Relaxed structures: PdNi

Films of PdNi with (110) faces were cut to different thicknesses. Each has the bulk's composition, and bare surfaces. Indices refer to the conventional cell of the ordered crystal (P4/mmm). On the cubic axes of the simpler crystal in which Ni and Pd aren't told apart, (110) is of the type {100}. The in-plane lattice was held at the bulk's, and all atoms relaxed.

PdNi (P4/mmm), spin-polarized, relaxed in RPBE (our DFT code):
{"group": "P4/mmm", "cell": {"a": 2.738, "c": 3.642}, "sites": [["Ni", "1a", 0, 0, 0], ["Pd", "1d", 0.5, 0.5, 0.5]]}

The (110) surface of PdNi (P4/mmm), 5.6 Å film, spin-polarized, relaxed in PBEsol (VASP):
6
Lattice="3.5539 0 0 0 3.7659 0 0 0 16.7621" pbc="T T F"
Pd 1.777 0 6.472
Ni 0 1.883 6.635
Ni 0 0 8.381
Pd 1.777 1.883 8.381
Ni 0 1.883 10.127
Pd 1.777 0 10.29

The (110) surface of PdNi (P4/mmm), 5.6 Å film, spin-polarized, relaxed in RPBE (our DFT code):
6
Lattice="3.642 0 0 0 3.8716 0 0 0 16.7621" pbc="T T F"
Pd 1.821 0 6.411
Ni 0 1.936 6.599
Ni 0 0 8.381
Pd 1.821 1.936 8.381
Ni 0 1.936 10.163
Pd 1.821 0 10.352

The (110) surface of PdNi (P4/mmm), 7.5 Å film, spin-polarized, relaxed in PBEsol (VASP):
8
Lattice="3.5539 0 0 0 3.7659 0 0 0 18.6432" pbc="T T F"
Pd 1.777 0 6.458
Ni 0 1.883 6.646
Ni 0 0 8.354
Pd 1.777 1.883 8.385
Pd 1.777 0 10.258
Ni 0 1.883 10.289
Ni 0 0 11.997
Pd 1.777 1.883 12.185

The (110) surface of PdNi (P4/mmm), 7.5 Å film, spin-polarized, relaxed in RPBE (our DFT code):
8
Lattice="3.642 0 0 0 3.8716 0 0 0 18.6432" pbc="T T F"
Pd 1.821 0 6.365
Ni 0 1.936 6.583
Ni 0 0 8.318
Pd 1.821 1.936 8.359
Pd 1.821 0 10.284
Ni 0 1.936 10.325
Ni 0 0 12.061
Pd 1.821 1.936 12.278

The (110) surface of PdNi (P4/mmm), 9.4 Å film, spin-polarized, relaxed in PBEsol (VASP):
10
Lattice="3.5539 0 0 0 3.7659 0 0 0 20.5242" pbc="T T F"
Pd 1.777 0 6.455
Ni 0 1.883 6.64
Ni 0 0 8.347
Pd 1.777 1.883 8.381
Pd 1.777 0 10.262
Ni 0 1.883 10.262
Pd 1.777 1.883 12.143
Ni 0 0 12.177
Ni 0 1.883 13.884
Pd 1.777 0 14.069

The (110) surface of PdNi (P4/mmm), 9.4 Å film, spin-polarized, relaxed in RPBE (our DFT code):
10
Lattice="3.642 0 0 0 3.8716 0 0 0 20.5242" pbc="T T F"
Pd 1.821 0 6.342
Ni 0 1.936 6.547
Ni 0 0 8.286
Pd 1.821 1.936 8.329
Pd 1.821 0 10.262
Ni 0 1.936 10.262
Ni 0 0 12.238
Pd 1.821 1.936 12.195
Ni 0 1.936 13.978
Pd 1.821 0 14.182

The (110) surface of PdNi (P4/mmm), 11.3 Å film, spin-polarized, relaxed in PBEsol (VASP):
12
Lattice="3.5539 0 0 0 3.7659 0 0 0 22.4053" pbc="T T F"
Pd 1.777 0 6.459
Ni 0 1.883 6.641
Ni 0 0 8.345
Pd 1.777 1.883 8.383
Pd 1.777 0 10.259
Ni 0 1.883 10.26
Ni 0 0 12.146
Pd 1.777 1.883 12.146
Pd 1.777 0 14.022
Ni 0 1.883 14.061
Ni 0 0 15.765
Pd 1.777 1.883 15.946

The (110) surface of PdNi (P4/mmm), 11.3 Å film, spin-polarized, relaxed in RPBE (our DFT code):
12
Lattice="3.642 0 0 0 3.8716 0 0 0 22.4053" pbc="T T F"
Pd 1.821 0 6.319
Ni 0 1.936 6.524
Ni 0 0 8.261
Pd 1.821 1.936 8.305
Pd 1.821 0 10.232
Ni 0 1.936 10.235
Ni 0 0 12.17
Pd 1.821 1.936 12.173
Pd 1.821 0 14.1
Ni 0 1.936 14.144
Ni 0 0 15.881
Pd 1.821 1.936 16.086
